Crystal record: PbNiI4 (C2/m)

The starting structure is that of NiI2 (R-3m), with 1/2 of the Ni replaced by Pb in one ordered arrangement.

How was it computed?
Structure relaxed by rev-vdW-DF2 in the program VASP.

Computing times, on virtual CPUs of a shared server
Method | k-points | One run
rev-vdW-DF2 (VASP) | 7×7×4 | 6.2 min on 16 CPUs
One run is the wall time to compute the 6-atom cell from scratch, at fixed geometry with those k-points, plus any analysis of its bands, orbitals and charges, which differs between methods.

Spin-orbit coupling is left out of the properties listed below, though the crystal holds I and Pb. The formation energy's elemental references include the I2 molecule. The spins were started parallel, and another order may lie lower.

Where are the atoms?
The crystal is monoclinic (C2/m). Its primitive cell in POSCAR format:
PbNiI4
1.0
6.704 -2.0727 -0.2923
6.704 2.0727 -0.2923
-1.3271 0 7.6472
Ni I Pb
1 4 1
Direct
0.5 0.5 0.5
0.3658 0.3658 0.1711
0.1175 0.1175 0.4072
0.8825 0.8825 0.5928
0.6342 0.6342 0.8289
0 0 0

Ni has 6 I at 2.79 Å; Pb has 6 I at 3.21 to 3.22 Å.

What does the calculation predict?
Property | rev-vdW-DF2
Band gap (eV) | 0.37
Formation energy (eV/atom) | −0.606
Spin moment per atom (μB) | 0.33
Volume per atom (Å³) | 35.15

In rev-vdW-DF2 the valence edge is mainly I p; the conduction edge is mainly Ni d.